Relaxed structures: Ti3InN

In Ti3InN, one Ti atom in 21 was replaced by Ag, Cd or Bi. All runs used one cell of 35 atoms, in which the atoms and the lattice relaxed.

Ag substituting for Ti in Ti3InN (R-3m), 1 in 21, relaxed in r2SCAN:
35
Lattice="4.3524 -4.1231 -4.1115 -4.3654 -0.009 -8.2276 -0.0013 8.2366 -4.1039" pbc="T T T"
Ti -0.006 2.048 -14.394
In -0.012 -0.009 -12.339
Ti -2.168 2.044 -12.336
In -0.011 4.106 -12.327
Ti -2.168 6.174 -12.326
Ag -0.01 -2.07 -10.281
Ti -2.17 -0.01 -10.272
Ti 2.14 -0.009 -10.28
Ti -0.016 2.048 -10.273
N -2.188 2.052 -10.285
N 2.134 2.059 -10.274
Ti -2.187 4.11 -10.277
Ti 2.16 4.125 -10.276
N -2.186 6.167 -10.27
Ti -0.011 6.161 -10.262
Ti 2.148 -2.067 -8.232
In -0.004 -0.006 -8.214
Ti -2.206 2.046 -8.229
Ti 2.172 2.053 -8.219
In -0.01 4.109 -8.214
Ti -2.207 6.176 -8.219
N 2.172 -2.065 -6.167
Ti -2.203 -0.007 -6.179
Ti 2.184 -0.02 -6.163
Ti 0.061 2.048 -6.151
N 2.209 2.047 -6.165
N -2.033 2.057 -6.177
Ti 2.203 4.114 -6.159
Ti -0.07 6.181 -6.176
N 2.024 6.172 -6.15
Ti 2.197 -2.064 -4.103
In -0.004 -0.004 -4.112
In 0.001 4.12 -4.113
In -0.005 8.234 -4.113
Ti 0.002 2.068 -2.065

Ag substituting for Ti in Ti3InN (R-3m), 1 in 21, relaxed in HSE06:
35
Lattice="4.3975 -4.0909 -4.0792 -4.3826 0.0017 -8.1441 -0.006 8.1661 -4.0703" pbc="T T T"
Ti 0.003 2.041 -14.257
In 0.01 0.005 -12.233
Ti -2.177 2.036 -12.221
In 0.006 4.069 -12.208
Ti -2.164 6.129 -12.205
Ag 0.011 -2.046 -10.186
Ti -2.158 0.003 -10.176
Ti 2.181 -0.005 -10.194
N -2.182 2.048 -10.192
Ti 0.013 2.032 -10.184
N 2.188 2.044 -10.186
Ti -2.191 4.082 -10.181
Ti 2.191 4.09 -10.189
N -2.199 6.116 -10.17
Ti -0.003 6.114 -10.167
Ti 2.181 -2.047 -8.153
Ti -2.218 2.035 -8.157
In 0.01 0.005 -8.132
Ti 2.199 2.036 -8.149
In 0.002 4.072 -8.143
Ti -2.205 6.128 -8.141
N 2.202 -2.047 -6.113
Ti -2.217 -0.005 -6.116
Ti 2.208 -0.019 -6.108
N -2.059 2.042 -6.116
Ti 0.042 2.038 -6.089
N 2.211 2.027 -6.112
Ti 2.218 4.077 -6.104
Ti -0.041 6.125 -6.129
N 2.06 6.12 -6.102
Ti 2.224 -2.047 -4.074
In 0.003 -0.002 -4.074
In -0.001 4.091 -4.075
In -0.009 8.157 -4.086
Ti 0.004 2.049 -2.051

Cd substituting for Ti in Ti3InN (R-3m), 1 in 21, relaxed in r2SCAN:
35
Lattice="4.3788 -4.125 -4.1226 -4.379 -0.0146 -8.2311 -0.0003 8.2266 -4.1005" pbc="T T T"
Ti 0.015 2.026 -14.408
In 0 -0.009 -12.363
Ti -2.165 2.033 -12.346
In -0.001 4.081 -12.322
Ti -2.181 6.16 -12.32
Cd 0 -2.077 -10.292
Ti -2.19 -0.012 -10.288
Ti 2.173 -0.012 -10.292
N -2.198 2.045 -10.296
Ti -0.015 2.046 -10.277
N 2.144 2.049 -10.282
Ti -2.19 4.098 -10.281
Ti 2.172 4.111 -10.285
N -2.181 6.152 -10.266
Ti 0.002 6.15 -10.258
Ti 2.183 -2.073 -8.235
In 0.006 -0.001 -8.209
Ti -2.198 2.037 -8.242
Ti 2.189 2.043 -8.227
In -0.006 4.097 -8.217
Ti -2.215 6.164 -8.216
N 2.189 -2.07 -6.177
Ti -2.189 -0.018 -6.174
Ti 2.206 -0.025 -6.169
N -2.024 2.05 -6.181
Ti 0.078 2.045 -6.151
N 2.234 2.037 -6.172
Ti 2.206 4.098 -6.162
Ti -0.078 6.167 -6.18
N 2.023 6.162 -6.15
Ti 2.195 -2.067 -4.118
In 0 -0.008 -4.115
In 0.005 4.114 -4.114
In -0.007 8.212 -4.122
Ti -0.002 2.061 -2.073

Cd substituting for Ti in Ti3InN (R-3m), 1 in 21, relaxed in HSE06:
35
Lattice="4.4084 -4.0677 -4.0935 -4.4039 -0.0101 -8.1723 0.0142 8.1394 -4.0832" pbc="T T T"
Ti 0.011 2.029 -14.309
In 0.007 0.015 -12.289
In 0.019 4.042 -12.236
Ti -2.169 6.099 -12.237
Cd 0.006 -2.041 -10.221
Ti -2.2 0.004 -10.208
Ti 2.196 0.006 -10.229
N -2.19 2.038 -10.238
Ti 0.014 2.028 -10.216
N 2.194 2.044 -10.216
Ti -2.192 4.062 -10.216
Ti 2.215 4.084 -10.218
N -2.193 6.087 -10.193
Ti 0.017 6.081 -10.198
Ti 2.201 -2.042 -8.178
Ti -2.214 2.026 -8.194
Ti 2.215 2.034 -8.176
In 0.011 4.056 -8.17
Ti -2.198 6.099 -8.161
In 0.01 0.014 -8.149
Ti -0.039 6.094 -6.153
N 2.208 -2.036 -6.135
Ti -2.198 -0.019 -6.14
Ti 2.214 -0.017 -6.134
N -2.051 2.027 -6.139
Ti 0.06 2.041 -6.106
N 2.236 2.024 -6.137
Ti 2.233 4.062 -6.123
N 2.072 6.108 -6.12
Ti 2.214 -2.03 -4.091
In 0.003 -0.002 -4.088
Ti 2.219 2.036 -4.098
In 0.01 4.079 -4.089
In 0.011 8.121 -4.11
Ti 0.004 2.054 -2.061

Bi substituting for Ti in Ti3InN (R-3m), 1 in 21, relaxed in r2SCAN:
35
Lattice="4.3861 -4.114 -4.1428 -4.4082 -0.0199 -8.2879 0.0315 8.2564 -4.1398" pbc="T T T"
Ti 0.047 2.064 -14.521
In 0.002 0.037 -12.492
Ti -2.147 2.042 -12.412
In 0.004 4.082 -12.365
Ti -2.157 6.212 -12.444
Bi -0.013 -2.069 -10.358
Ti 2.159 -0.017 -10.368
N 2.088 2.069 -10.363
Ti -2.19 4.117 -10.357
Ti 2.186 4.15 -10.357
N -2.156 6.187 -10.369
Ti -2.188 -0.032 -10.347
N -2.224 2.046 -10.345
Ti -0.042 2.055 -10.336
Ti 0.026 6.188 -10.318
Ti 2.167 -2.065 -8.3
Ti -2.223 2.022 -8.27
Ti 2.207 2.07 -8.284
In 0.001 4.115 -8.298
Ti -2.233 6.191 -8.302
In 0.022 0.045 -8.217
Ti -0.182 6.165 -6.26
N 2.191 -2.059 -6.214
Ti -2.224 0.009 -6.227
Ti 2.228 -0.011 -6.212
N -1.716 2.067 -6.217
Ti 0.21 2.088 -6.165
N 2.326 2.07 -6.206
Ti 2.255 4.156 -6.201
N 1.744 6.186 -6.209
In 0.006 8.208 -4.208
Ti 2.216 -2.053 -4.129
In -0.002 -0.002 -4.143
In 0.027 4.138 -4.128
Ti 0.002 2.065 -2.108

Bi substituting for Ti in Ti3InN (R-3m), 1 in 21, relaxed in HSE06:
35
Lattice="4.3969 -4.0648 -4.1331 -4.396 -0.0316 -8.2322 0.0633 8.1783 -4.1171" pbc="T T T"
Ti 0.103 2.031 -14.444
In 0.032 0.043 -12.425
Ti -2.091 6.113 -12.36
Ti -2.12 2.012 -12.345
In 0.05 4.035 -12.3
Bi 0.01 -2.05 -10.304
Ti -2.167 -0.051 -10.269
Ti 2.171 0 -10.308
N -2.211 2.019 -10.297
Ti -0.02 2.047 -10.281
N 2.137 2.064 -10.312
Ti -2.157 4.071 -10.296
Ti 2.232 4.12 -10.282
N -2.103 6.124 -10.294
Ti 0.084 6.114 -10.264
Ti 2.176 -2.055 -8.283
In 0.035 4.074 -8.251
In 0.033 0.052 -8.177
Ti -2.223 2.029 -8.231
Ti 2.239 2.055 -8.246
Ti -2.194 6.131 -8.247
N 2.208 -2.034 -6.188
Ti -2.21 0.015 -6.205
Ti 2.247 -0.011 -6.21
N 2.342 2.046 -6.181
N -1.697 2.06 -6.198
Ti 2.308 4.109 -6.184
Ti -0.14 6.096 -6.232
N 1.779 6.115 -6.161
Ti 0.222 2.079 -6.127
In 0.049 8.122 -4.183
Ti 2.24 -2.014 -4.093
In 0.009 -0.002 -4.121
In 0.047 4.1 -4.108
Ti -0.002 2.06 -2.095
